Relaxed structures: La2PtCu3Al4

In La2PtCu3Al4, one Al atom in 16 (site 2 of 3) was replaced by Si, Cd or Tl. All runs used one cell of 40 atoms, in which the atoms and the lattice relaxed.

La2PtCu3Al4 (P-4m2), relaxed in r2SCAN:
{"group": "P-4m2", "cell": {"a": 4.291, "c": 10.268}, "sites": [["Al", "1c", 0.5, 0.5, 0.5], ["Al", "1d", 0, 0, 0.5], ["Al", "2g", 0, 0.5, 0.8752], ["Cu", "1b", 0.5, 0.5, 0], ["Cu", "2g", 0, 0.5, 0.6293], ["La", "2g", 0, 0.5, 0.2489], ["Pt", "1a", 0, 0, 0]]}

La2PtCu3Al4 (P-4m2), relaxed in PBEsol:
{"group": "P-4m2", "cell": {"a": 4.268, "c": 10.116}, "sites": [["Al", "1c", 0.5, 0.5, 0.5], ["Al", "1d", 0, 0, 0.5], ["Al", "2g", 0, 0.5, 0.8724], ["Cu", "1b", 0.5, 0.5, 0], ["Cu", "2g", 0, 0.5, 0.6286], ["La", "2g", 0, 0.5, 0.2475], ["Pt", "1a", 0, 0, 0]]}

La2PtCu3Al4 (P-4m2), relaxed in r2SCAN+SOC:
{"group": "P-4m2", "cell": {"a": 4.287, "c": 10.273}, "sites": [["Al", "1c", 0.5, 0.5, 0.5], ["Al", "1d", 0, 0, 0.5], ["Al", "2g", 0, 0.5, 0.8752], ["Cu", "1b", 0.5, 0.5, 0], ["Cu", "2g", 0, 0.5, 0.6294], ["La", "2g", 0, 0.5, 0.2486], ["Pt", "1a", 0, 0, 0]]}

Si substituting for Al (site 2 of 3) in La2PtCu3Al4 (P-4m2), 1 in 16, relaxed in r2SCAN:
{"group": "I-4m2", "cell": {"a": 8.569, "c": 20.473}, "sites": [["Al", "2b", 0, 0, 0.5], ["Al", "4f", 0, 0.5, 0], ["Al", "8g", 0.2462, 0.2462, 0.5], ["Al", "8i", 0, 0.2505, 0.187], ["Al", "8i", 0, 0.251, 0.6877], ["Cu", "8h", 0.25, 0.25, 0.75], ["Cu", "8i", 0, 0.2445, 0.062], ["Cu", "8i", 0, 0.2503, 0.5653], ["La", "8i", 0, 0.2466, 0.8766], ["La", "8i", 0, 0.25, 0.3742], ["Pt", "2c", 0, 0.5, 0.25], ["Pt", "2d", 0, 0.5, 0.75], ["Pt", "4e", 0, 0, 0.2498], ["Si", "2a", 0, 0, 0]]}

Si substituting for Al (site 2 of 3) in La2PtCu3Al4 (P-4m2), 1 in 16, relaxed in PBEsol:
{"group": "I-4m2", "cell": {"a": 8.518, "c": 20.196}, "sites": [["Al", "2b", 0, 0, 0.5], ["Al", "4f", 0, 0.5, 0.0004], ["Al", "8g", 0.2468, 0.2468, 0.5], ["Al", "8i", 0, 0.2507, 0.1854], ["Al", "8i", 0, 0.251, 0.6864], ["Cu", "8h", 0.2498, 0.2502, 0.25], ["Cu", "8i", 0, 0.2438, 0.0619], ["Cu", "8i", 0, 0.2504, 0.5648], ["La", "8i", 0, 0.2466, 0.8759], ["La", "8i", 0, 0.2498, 0.3736], ["Pt", "2c", 0, 0.5, 0.25], ["Pt", "2d", 0, 0.5, 0.75], ["Pt", "4e", 0, 0, 0.2497], ["Si", "2a", 0, 0, 0]]}

Si substituting for Al (site 2 of 3) in La2PtCu3Al4 (P-4m2), 1 in 16, relaxed in r2SCAN+SOC:
{"group": "I-4m2", "cell": {"a": 8.558, "c": 20.493}, "sites": [["Al", "2b", 0, 0, 0.5], ["Al", "4f", 0, 0.5, 0], ["Al", "8g", 0.2463, 0.2463, 0.5], ["Al", "8i", 0, 0.2504, 0.1869], ["Al", "8i", 0, 0.2511, 0.6876], ["Cu", "8h", 0.2499, 0.2501, 0.75], ["Cu", "8i", 0, 0.2445, 0.0621], ["Cu", "8i", 0, 0.2503, 0.5653], ["La", "8i", 0, 0.2468, 0.8763], ["La", "8i", 0, 0.25, 0.374], ["Pt", "2c", 0, 0.5, 0.25], ["Pt", "2d", 0, 0.5, 0.75], ["Pt", "4e", 0, 0, 0.2498], ["Si", "2a", 0, 0, 0]]}

Cd substituting for Al (site 2 of 3) in La2PtCu3Al4 (P-4m2), 1 in 16, relaxed in r2SCAN:
{"group": "I-4m2", "cell": {"a": 8.617, "c": 20.532}, "sites": [["Al", "2b", 0, 0, 0.5], ["Al", "4f", 0, 0.5, 0.5017], ["Al", "8g", 0.2483, 0.2483, 0.5], ["Al", "8i", 0, 0.2495, 0.6879], ["Al", "8i", 0, 0.2502, 0.1882], ["Cd", "2a", 0, 0, 0], ["Cu", "8h", 0.2499, 0.2501, 0.25], ["Cu", "8i", 0, 0.2496, 0.565], ["Cu", "8i", 0, 0.2617, 0.0665], ["La", "8i", 0, 0.2495, 0.3744], ["La", "8i", 0, 0.2515, 0.8734], ["Pt", "2c", 0, 0.5, 0.25], ["Pt", "2d", 0, 0.5, 0.75], ["Pt", "4e", 0, 0, 0.2495]]}

Cd substituting for Al (site 2 of 3) in La2PtCu3Al4 (P-4m2), 1 in 16, relaxed in PBEsol:
{"group": "I-4m2", "cell": {"a": 8.572, "c": 20.219}, "sites": [["Al", "2b", 0, 0, 0.5], ["Al", "4f", 0, 0.5, 0.5019], ["Al", "8g", 0.249, 0.249, 0.5], ["Al", "8i", 0, 0.2494, 0.6864], ["Al", "8i", 0, 0.2501, 0.187], ["Cd", "2a", 0, 0, 0], ["Cu", "8h", 0.2498, 0.2502, 0.75], ["Cu", "8i", 0, 0.2496, 0.5645], ["Cu", "8i", 0, 0.2616, 0.066], ["La", "8i", 0, 0.2496, 0.3737], ["La", "8i", 0, 0.251, 0.8727], ["Pt", "2c", 0, 0.5, 0.25], ["Pt", "2d", 0, 0.5, 0.75], ["Pt", "4e", 0, 0, 0.2496]]}

Cd substituting for Al (site 2 of 3) in La2PtCu3Al4 (P-4m2), 1 in 16, relaxed in r2SCAN+SOC:
{"group": "I-4m2", "cell": {"a": 8.615, "c": 20.516}, "sites": [["Al", "2b", 0, 0, 0.5], ["Al", "4f", 0, 0.5, 0.5018], ["Al", "8g", 0.2483, 0.2483, 0.5], ["Al", "8i", 0, 0.2494, 0.688], ["Al", "8i", 0, 0.2501, 0.1882], ["Cd", "2a", 0, 0, 0], ["Cu", "8h", 0.2498, 0.2502, 0.25], ["Cu", "8i", 0, 0.2496, 0.565], ["Cu", "8i", 0, 0.2616, 0.0664], ["La", "8i", 0, 0.2495, 0.374], ["La", "8i", 0, 0.2516, 0.873], ["Pt", "2c", 0, 0.5, 0.25], ["Pt", "2d", 0, 0.5, 0.75], ["Pt", "4e", 0, 0, 0.2494]]}

Tl substituting for Al (site 2 of 3) in La2PtCu3Al4 (P-4m2), 1 in 16, relaxed in r2SCAN:
{"group": "I-4m2", "cell": {"a": 8.615, "c": 20.616}, "sites": [["Al", "2b", 0, 0, 0.5], ["Al", "4f", 0, 0.5, 0.5014], ["Al", "8g", 0.2453, 0.2453, 0.5], ["Al", "8i", 0, 0.2493, 0.6882], ["Al", "8i", 0, 0.2501, 0.1884], ["Cu", "8h", 0.2499, 0.2501, 0.75], ["Cu", "8i", 0, 0.2501, 0.5657], ["Cu", "8i", 0, 0.2631, 0.0671], ["La", "8i", 0, 0.2494, 0.3738], ["La", "8i", 0, 0.2516, 0.8732], ["Pt", "2c", 0, 0.5, 0.25], ["Pt", "2d", 0, 0.5, 0.75], ["Pt", "4e", 0, 0, 0.2495], ["Tl", "2a", 0, 0, 0]]}

Tl substituting for Al (site 2 of 3) in La2PtCu3Al4 (P-4m2), 1 in 16, relaxed in PBEsol:
{"group": "I-4m2", "cell": {"a": 8.565, "c": 20.331}, "sites": [["Al", "2b", 0, 0, 0.5], ["Al", "4f", 0, 0.5, 0.5018], ["Al", "8g", 0.2462, 0.2462, 0.5], ["Al", "8i", 0, 0.2492, 0.6868], ["Al", "8i", 0, 0.2501, 0.1872], ["Cu", "8h", 0.2497, 0.2503, 0.75], ["Cu", "8i", 0, 0.2499, 0.5653], ["Cu", "8i", 0, 0.2632, 0.0666], ["La", "8i", 0, 0.2496, 0.3732], ["La", "8i", 0, 0.2513, 0.8725], ["Pt", "2c", 0, 0.5, 0.25], ["Pt", "2d", 0, 0.5, 0.75], ["Pt", "4e", 0, 0, 0.2495], ["Tl", "2a", 0, 0, 0]]}

Tl substituting for Al (site 2 of 3) in La2PtCu3Al4 (P-4m2), 1 in 16, relaxed in r2SCAN+SOC:
{"group": "I-4m2", "cell": {"a": 8.611, "c": 20.595}, "sites": [["Al", "2b", 0, 0, 0.5], ["Al", "4f", 0, 0.5, 0.5014], ["Al", "8g", 0.2453, 0.2453, 0.5], ["Al", "8i", 0, 0.2494, 0.6883], ["Al", "8i", 0, 0.2502, 0.1884], ["Cu", "8h", 0.2499, 0.2501, 0.75], ["Cu", "8i", 0, 0.2501, 0.5657], ["Cu", "8i", 0, 0.2626, 0.0669], ["La", "8i", 0, 0.2495, 0.3735], ["La", "8i", 0, 0.2513, 0.8731], ["Pt", "2c", 0, 0.5, 0.25], ["Pt", "2d", 0, 0.5, 0.75], ["Pt", "4e", 0, 0, 0.2495], ["Tl", "2a", 0, 0, 0]]}
